ZrIrCoZn (F-43m)

The starting structure is a calculated one from the Open Quantum Materials Database.

How was it computed?
r2SCAN: meta-GGA DFT (our DFT code), gave the structure
HSE06: hybrid DFT (our DFT code), at the r2SCAN geometry
PBEsol: plane-wave DFT (our DFT code), relaxed for itself
MACE-MPA-0: machine-learned potential, relaxed for itself

Computing times, on virtual CPUs of a shared AMD EPYC server
Method | k-points | One run
r2SCAN (our DFT code) | 11×11×11 | 34 s on 1 CPU
r2SCAN (VASP) | 11×11×11 | not given
PBEsol (our DFT code) | 11×11×11 | 25 s on 1 CPU
MS-PBEl (VASP) | 11×11×11 | not given
r2SCAN (our DFT code, second run) | 11×11×11 | 22 s on 1 CPU
HSE06 (our DFT code) | 10×10×10 | 52 s on 6 CPUs
MACE-MPA-0 | n/a | under 1 s on 1 CPU
PBEsol+DMFT (w2dynamics) | 10×10×10 | not given
One run is the wall time to compute the 4-atom cell from scratch, at fixed geometry with those k-points, plus any analysis of its bands, orbitals and charges, which differs between methods. DMFT's k-points and times are for primitive cells, which can have fewer atoms, and one run covers its bands and all the iterations of its loop.

The properties listed below are for a state with no moment on Co. HSE06 tends to make a metal's bands too wide and its moments too large, so a GGA is often nearer to measurement. The density of states is a broadened average over interpolated bands, and can be 20% or more from the value at the Fermi level itself.

Where are the atoms?
The crystal is cubic (F-43m). Its primitive cell in extended XYZ format, in Å:
4
Lattice="0 3.0863 3.0863 3.0863 0 3.0863 3.0863 3.0863 0" pbc="T T T"
Co 4.629 4.629 4.629
Zn 3.086 3.086 3.086
Zr 0 0 0
Ir 1.543 1.543 1.543

What does the calculation predict?
Property | Method and value
Formation energy (eV/atom) | r2SCAN gives −0.464, PBEsol gives −0.461, MACE-MPA-0 gives −0.453
Volume per atom (Å³) | r2SCAN gives 14.70, PBEsol gives 14.44, MACE-MPA-0 gives 15.07
Bulk modulus (GPa) | PBEsol gives 200, MACE-MPA-0 gives 184
Density of states at E_F (states/eV per atom) | r2SCAN gives 0.23, HSE06 gives 0.06, PBEsol gives 0.31
Shear modulus (GPa) | PBEsol gives 67, MACE-MPA-0 gives 61
Debye temperature from elasticity (K) | PBEsol gives 329, MACE-MPA-0 gives 317
Highest phonon at Γ (cm⁻¹) | PBEsol gives 224, MACE-MPA-0 gives 213

It has no band gap in r2SCAN. It has none in HSE06 either. Dynamical mean-field theory (PBEsol+DMFT in w2dynamics; U = 7.3 eV and J = 0.88 eV on Co d) describes the paramagnet at 600 K. Such results depend on U and J. The paramagnet is a Fermi liquid. It has a mass enhancement of 1.3 and no large unscreened d moment.

What is known of its stability?
At 0 K, PBEsol finds no imaginary vibration at the zone centre.